Relaxed structures: Ag

Films of Ag with (0001) faces were cut to different thicknesses. Each has the bulk's composition, and bare surfaces. The in-plane lattice was held at the bulk's, and all atoms relaxed.

The (0001) surface of Ag (P63/mmc), 19.1 Å film, relaxed in PBE (VASP):
8
Lattice="2.9391 0 0 -1.4695 2.5453 0 0 0 29.7465" pbc="T T F"
Ag 1.47 0.848 6.539
Ag 0 1.697 8.914
Ag 1.47 0.848 11.293
Ag 0 1.697 13.675
Ag 1.47 0.848 16.071
Ag 0 1.697 18.454
Ag 1.47 0.848 20.833
Ag 0 1.697 23.208
